Relaxed structures: AlB3PAs3

In AlB3PAs3, a fraction x of the As atoms was replaced by Sb. Every composition used one cell of 16 atoms with 6 of these sites, and the atoms and the lattice relaxed.

AlB3PAs3 (Pm), relaxed in PBEsol (VASP):
{"group": "Pm", "cell": {"a": 5.772, "b": 3.437, "c": 6.138, "beta": 90.05}, "sites": [["Al", "1b", 0.8727, 0.5, 0.8366], ["As", "1a", 0.0215, 0, 0.6272], ["As", "1b", 0.01, 0.5, 0.195], ["As", "1b", 0.4633, 0.5, 0.8355], ["B", "1a", 0.3784, 0, 0.6468], ["B", "1a", 0.8633, 0, 0.3323], ["B", "1b", 0.3812, 0.5, 0.1891], ["P", "1a", 0.5097, 0, 0.3374]]}

AlB3PSbAs2 (Cm), relaxed in PBEsol (VASP):
{"group": "Cm", "cell": {"a": 11.775, "b": 7.038, "c": 8.618, "beta": 132.94}, "sites": [["Al", "2a", 0.2684, 0.5, 0.1614], ["Al", "2a", 0.2865, 0, 0.1852], ["As", "2a", 0.0713, 0.5, 0.175], ["As", "2a", 0.1495, 0.5, 0.7981], ["As", "4b", 0.449, 0.255, 0.3762], ["B", "2a", 0.335, 0.5, 0.7937], ["B", "2a", 0.3525, 0, 0.806], ["B", "4b", 0.0072, 0.2583, 0.6599], ["B", "4b", 0.1184, 0.2582, 0.3626], ["P", "4b", 0.3337, 0.2498, 0.6577], ["Sb", "2a", 0.0595, 0, 0.1586], ["Sb", "2a", 0.1608, 0, 0.8094]]}

AlB3PSb2As (Pm), relaxed in r2SCAN (VASP):
{"group": "Pm", "cell": {"a": 6.039, "b": 3.638, "c": 6.448, "beta": 90.09}, "sites": [["Al", "1b", 0.8912, 0.5, 0.8171], ["As", "1a", 0.0193, 0, 0.6255], ["B", "1a", 0.3676, 0, 0.6305], ["B", "1a", 0.848, 0, 0.3483], ["B", "1b", 0.3924, 0.5, 0.2051], ["P", "1a", 0.5092, 0, 0.3455], ["Sb", "1b", 0.004, 0.5, 0.1971], ["Sb", "1b", 0.4683, 0.5, 0.8309]]}

AlB3PSb2As (Pm), relaxed in PBEsol (VASP):
{"group": "Pm", "cell": {"a": 6.006, "b": 3.607, "c": 6.448, "beta": 90.15}, "sites": [["Al", "1b", 0.8906, 0.5, 0.8193], ["As", "1a", 0.0204, 0, 0.6227], ["B", "1a", 0.3684, 0, 0.6281], ["B", "1a", 0.8465, 0, 0.3482], ["B", "1b", 0.3942, 0.5, 0.2063], ["P", "1a", 0.5096, 0, 0.3451], ["Sb", "1b", 0.0055, 0.5, 0.1984], ["Sb", "1b", 0.4648, 0.5, 0.8318]]}

Al2B6P2Sb5As (Cm), relaxed in PBEsol (VASP):
{"group": "Cm", "cell": {"a": 12.112, "b": 7.188, "c": 8.954, "beta": 132.46}, "sites": [["Al", "4b", 0.0253, 0.2808, 0.1663], ["As", "2a", 0.2136, 0.5, 0.3986], ["B", "2a", 0.2431, 0, 0.6512], ["B", "2a", 0.256, 0.5, 0.6638], ["B", "2a", 0.376, 0.5, 0.3796], ["B", "2a", 0.3824, 0, 0.3783], ["B", "4b", 0.0921, 0.2511, 0.7909], ["P", "2a", 0.0817, 0, 0.6575], ["P", "2a", 0.0856, 0.5, 0.6573], ["Sb", "2a", 0.188, 0, 0.3602], ["Sb", "4b", 0.3163, 0.2499, 0.1701], ["Sb", "4b", 0.403, 0.2431, 0.7995]]}

AlB3PSb3 (Pm), relaxed in r2SCAN (VASP):
{"group": "Pm", "cell": {"a": 6.07, "b": 3.55, "c": 7.13, "beta": 90.56}, "sites": [["Al", "1b", 0.8859, 0.5, 0.8483], ["B", "1a", 0.3957, 0, 0.6051], ["B", "1a", 0.8372, 0, 0.3381], ["B", "1b", 0.3834, 0.5, 0.2453], ["P", "1a", 0.509, 0, 0.3454], ["Sb", "1a", 0.025, 0, 0.6108], ["Sb", "1b", 0.0022, 0.5, 0.1995], ["Sb", "1b", 0.4616, 0.5, 0.8075]]}

AlB3PSb3 (Pm), relaxed in PBEsol (VASP):
{"group": "Pm", "cell": {"a": 6.042, "b": 3.515, "c": 7.1, "beta": 90.21}, "sites": [["Al", "1a", 0.8828, 0, 0.8511], ["B", "1a", 0.3866, 0, 0.2424], ["B", "1b", 0.3961, 0.5, 0.6049], ["B", "1b", 0.8375, 0.5, 0.3375], ["P", "1b", 0.5101, 0.5, 0.344], ["Sb", "1a", 0.006, 0, 0.2003], ["Sb", "1a", 0.4556, 0, 0.8109], ["Sb", "1b", 0.0252, 0.5, 0.6088]]}
